Relaxed structures: HfVO4

In HfVO4, the spins of the V atoms were started parallel, alternating in sign from one plane of V to the next, or absent. Indices refer to the conventional cell of the ordered crystal (P21). The atoms, the lattice and the sizes of the moments relaxed in each state.

HfVO4 (started in P21), spins alternating (010) planes, relaxed in PBEsol (VASP):
12
Lattice="-0.8046 4.8112 0.0061 0.0084 0.0077 5.0146 5.0232 -0.0005 0.0085" pbc="T T T"
Hf -0.363 3.435 0.18
O 1.41 4.512 0.847
O 3.277 2.107 1.174
O 0.888 2.169 1.28
O 3.844 4.348 1.842
V 2.136 3.556 2.252
Hf 4.586 1.367 2.703
O 2.817 0.277 3.33
O 0.958 2.718 3.659
O 3.348 2.638 3.797
O 0.381 0.463 4.341
V 2.081 1.321 4.77

HfVO4 (P21), no spin, relaxed in PBEsol (VASP):
{"group": "P2_1", "cell": {"a": 4.874, "b": 5.009, "c": 5.012, "beta": 99.56}, "sites": [["Hf", "2a", 0.2855, 0.0358, 0.9578], ["O", "2a", 0.0569, 0.1649, 0.5645], ["O", "2a", 0.0969, 0.3669, 0.09], ["O", "2a", 0.436, 0.7287, 0.7217], ["O", "2a", 0.4518, 0.7551, 0.248], ["V", "2a", 0.2639, 0.4486, 0.4582]]}
